Relaxed structures: In8P3AsSb4

One point defect at a time was put into In8P3AsSb4: In vacancy (site 3 of 8); In vacancy (site 7 of 8); As-on-Sb antisite (site 1 of 4). The perfect cell has 32 atoms. Its lattice was held, and the atoms relaxed.

In8P3AsSb4 (Pm), relaxed in r2SCAN:
{"group": "Pm", "cell": {"a": 7.684, "b": 4.427, "c": 14.675, "beta": 100.28}, "sites": [["As", "1b", 0.8142, 0.5, 0.4369], ["In", "1a", 0.2674, 0, 0.246], ["In", "1a", 0.482, 0, 0.0023], ["In", "1a", 0.7691, 0, 0.7463], ["In", "1a", 0.9899, 0, 0.5069], ["In", "1b", 0.0181, 0.5, 0.9955], ["In", "1b", 0.2347, 0.5, 0.7549], ["In", "1b", 0.5134, 0.5, 0.498], ["In", "1b", 0.7309, 0.5, 0.2484], ["P", "1a", 0.0661, 0, 0.6898], ["P", "1a", 0.5605, 0, 0.1852], ["P", "1b", 0.3133, 0.5, 0.9375], ["Sb", "1a", 0.3099, 0, 0.4378], ["Sb", "1a", 0.8097, 0, 0.938], ["Sb", "1b", 0.0604, 0.5, 0.187], ["Sb", "1b", 0.5604, 0.5, 0.6894]]}

In8P3AsSb4 (Pm), relaxed in PBEsol:
{"group": "Pm", "cell": {"a": 7.644, "b": 4.404, "c": 14.596, "beta": 100.33}, "sites": [["As", "1a", 0.8146, 0, 0.4367], ["In", "1a", 0.0184, 0, 0.9954], ["In", "1a", 0.2345, 0, 0.755], ["In", "1a", 0.5136, 0, 0.498], ["In", "1a", 0.7304, 0, 0.2482], ["In", "1b", 0.2676, 0.5, 0.2459], ["In", "1b", 0.4816, 0.5, 0.0023], ["In", "1b", 0.7696, 0.5, 0.7463], ["In", "1b", 0.99, 0.5, 0.5072], ["P", "1a", 0.3136, 0, 0.9375], ["P", "1b", 0.0667, 0.5, 0.6899], ["P", "1b", 0.5606, 0.5, 0.185], ["Sb", "1a", 0.06, 0, 0.187], ["Sb", "1a", 0.5601, 0, 0.6895], ["Sb", "1b", 0.3096, 0.5, 0.4379], ["Sb", "1b", 0.8093, 0.5, 0.9381]]}

A neutral In vacancy (site 3 of 8) in In8P3AsSb4 (Pm), 32-atom cell, relaxed in r2SCAN:
31
Lattice="0 8.8545 0 7.6837 -4.4273 -0.0152 -5.0938 0 -14.4292" pbc="T T T"
In 2.404 -0.002 -14.371
In 2.404 4.429 -14.371
P -0.009 0.007 -13.55
P -0.009 4.42 -13.55
Sb -3.781 2.214 -13.506
Sb -3.791 6.641 -13.51
In 0.153 -0.045 -10.901
In 0.153 4.472 -10.901
In 3.514 -2.214 -10.696
In 3.65 2.214 -10.72
P 1.138 -2.214 -9.889
Sb -2.547 0.032 -9.909
P 1.224 2.214 -9.922
Sb -2.547 4.395 -9.909
In 1.501 2.214 -7.229
In 4.996 0.12 -7.105
In 4.996 4.308 -7.105
Sb -0.807 6.641 -6.47
Sb -1.243 2.214 -6.363
As 2.498 -0.105 -6.317
As 2.498 4.533 -6.317
In 2.761 0.038 -3.669
In 6.28 2.214 -3.721
In 2.761 4.389 -3.669
In 6.259 -2.214 -3.579
P 3.849 -2.214 -2.7
Sb 0.058 -0.01 -2.716
P 3.915 2.214 -2.703
Sb 0.058 4.438 -2.716
In 3.986 -2.214 -0.077
In 4.001 2.214 -0.084

A neutral In vacancy (site 3 of 8) in In8P3AsSb4 (Pm), 32-atom cell, relaxed in PBEsol:
31
Lattice="0 8.808 0 7.6435 -4.404 -0.0185 -5.0609 0 -14.3467" pbc="T T T"
In 2.392 -0.003 -14.295
In 2.392 4.407 -14.295
P -0.008 0.006 -13.467
P -0.008 4.398 -13.467
Sb -3.75 2.202 -13.409
Sb -3.758 6.606 -13.427
In 0.161 -0.045 -10.833
In 0.161 4.449 -10.833
In 3.631 2.202 -10.652
In 3.475 -2.202 -10.612
P 1.214 2.202 -9.852
P 1.11 -2.202 -9.766
Sb -2.525 0.038 -9.832
Sb -2.525 4.366 -9.832
In 1.52 2.202 -7.173
In 4.965 0.158 -7.035
In 4.965 4.246 -7.035
Sb -0.704 6.606 -6.489
Sb -1.234 2.202 -6.354
As 2.453 -0.16 -6.306
As 2.453 4.564 -6.306
In 6.252 2.202 -3.751
In 2.753 0.037 -3.668
In 2.753 4.367 -3.668
In 6.221 -2.202 -3.578
P 3.824 -2.202 -2.693
Sb 0.063 -0.013 -2.71
P 3.901 2.202 -2.711
Sb 0.063 4.417 -2.71
In 3.971 -2.202 -0.084
In 3.984 2.202 -0.096

A neutral In vacancy (site 7 of 8) in In8P3AsSb4 (Pm), 32-atom cell, relaxed in r2SCAN:
31
Lattice="0 8.8545 0 7.6837 -4.4273 -0.0152 -5.0938 0 -14.4292" pbc="T T T"
In -1.004 -2.214 -14.379
In 2.407 -0.123 -14.277
In 2.407 4.55 -14.277
Sb -3.364 2.214 -13.713
Sb -3.787 6.641 -13.592
P 0.006 0.004 -13.512
P 0.006 4.424 -13.512
In 3.702 -2.214 -10.973
In 0.192 -0.045 -10.959
In 0.192 4.472 -10.959
In 3.685 2.214 -10.81
P 1.336 -2.214 -9.966
Sb -2.502 0.012 -9.979
P 1.261 2.214 -9.983
Sb -2.502 4.415 -9.979
In 1.409 -2.214 -7.359
In 1.383 2.214 -7.362
In 4.984 0.004 -7.202
In 4.984 4.424 -7.202
As 2.524 -0.002 -6.319
Sb -1.253 2.214 -6.298
As 2.524 4.429 -6.319
Sb -1.235 6.641 -6.299
In 2.716 0.044 -3.583
In 2.716 4.383 -3.583
In 6.214 -2.214 -3.505
In 6.089 2.214 -3.483
Sb 0 -0.027 -2.656
Sb 0 4.454 -2.656
P 3.807 -2.214 -2.644
P 3.732 2.214 -2.617

A neutral In vacancy (site 7 of 8) in In8P3AsSb4 (Pm), 32-atom cell, relaxed in PBEsol:
31
Lattice="0 8.808 0 7.6435 -4.404 -0.0185 -5.0609 0 -14.3467" pbc="T T T"
In -0.954 -2.202 -14.267
In 2.396 -4.221 -14.135
In 2.396 -0.183 -14.135
Sb -3.234 2.202 -13.71
Sb -3.761 6.606 -13.567
P -0.021 0.065 -13.468
P -0.021 4.339 -13.468
In 3.658 -2.202 -10.986
In 0.185 -0.045 -10.925
In 0.185 4.449 -10.925
In 3.643 2.202 -10.789
P 1.32 -2.202 -9.934
Sb -2.496 0.018 -9.944
P 1.238 2.202 -9.94
Sb -2.496 4.386 -9.944
In 1.41 -2.202 -7.334
In 1.379 2.202 -7.334
In 4.951 0.009 -7.175
In 4.951 4.395 -7.175
As 2.506 -0.001 -6.273
Sb -1.239 2.202 -6.254
As 2.506 4.405 -6.273
Sb -1.215 6.606 -6.234
In 2.724 0.043 -3.551
In 2.724 4.361 -3.551
In 6.192 -2.202 -3.465
In 6.046 2.202 -3.423
P 3.796 -2.202 -2.608
Sb 0.024 -0.031 -2.607
Sb 0.024 4.435 -2.607
P 3.702 2.202 -2.531

A neutral As-on-Sb antisite (site 1 of 4) in In8P3AsSb4 (Pm), 32-atom cell, relaxed in r2SCAN:
32
Lattice="0 8.8545 0 7.6837 -4.4273 -0.0152 -5.0938 0 -14.4292" pbc="T T T"
In -1.195 2.214 -14.426
In 2.495 -4.341 -14.337
In 2.495 -0.086 -14.337
P 0.032 -0.004 -13.536
As -3.801 2.214 -13.541
P 0.032 4.431 -13.536
Sb -3.803 6.641 -13.539
In 3.724 -2.214 -10.926
In 0.154 -0.009 -10.904
In 0.154 4.436 -10.904
In 3.712 2.214 -10.786
P 1.313 -2.214 -9.996
Sb -2.525 0.016 -9.973
P 1.28 2.214 -9.967
Sb -2.525 4.411 -9.973
In 1.397 -2.214 -7.341
In 1.392 2.214 -7.33
In 5.028 -0.002 -7.217
In 5.028 4.429 -7.217
As 2.56 0 -6.317
Sb -1.246 2.214 -6.322
As 2.56 4.428 -6.317
Sb -1.245 6.641 -6.301
In 6.253 -2.214 -3.57
In 2.701 -0.002 -3.591
In 2.701 4.429 -3.591
In 6.259 2.214 -3.516
P 3.847 -2.214 -2.673
Sb 0.018 0.017 -2.669
P 3.829 2.214 -2.654
Sb 0.018 4.41 -2.669
In 3.981 -2.214 -0.022

A neutral As-on-Sb antisite (site 1 of 4) in In8P3AsSb4 (Pm), 32-atom cell, relaxed in PBEsol:
32
Lattice="0 8.808 0 7.6435 -4.404 -0.0185 -5.0609 0 -14.3467" pbc="T T T"
In 2.485 -4.318 -14.257
In 2.485 -0.086 -14.257
In -1.18 2.202 -14.345
P 0.035 -0.003 -13.461
As -3.771 2.202 -13.466
P 0.035 4.407 -13.461
Sb -3.776 6.606 -13.465
In 3.706 -2.202 -10.865
In 0.16 -0.008 -10.845
In 0.16 4.412 -10.845
In 3.696 2.202 -10.727
P 1.308 -2.202 -9.941
Sb -2.504 0.017 -9.918
P 1.275 2.202 -9.915
Sb -2.504 4.387 -9.918
In 1.393 -2.202 -7.305
In 1.387 2.202 -7.293
In 5.003 0 -7.178
In 5.003 4.404 -7.178
As 2.546 0 -6.281
Sb -1.236 2.202 -6.289
As 2.546 4.404 -6.281
Sb -1.232 6.606 -6.264
In 6.218 -2.202 -3.553
In 2.691 -0.002 -3.57
In 2.691 4.406 -3.57
In 6.225 2.202 -3.496
P 3.826 -2.202 -2.657
Sb 0.021 0.017 -2.655
Sb 0.021 4.387 -2.655
P 3.808 2.202 -2.639
In 3.962 -2.202 -0.023
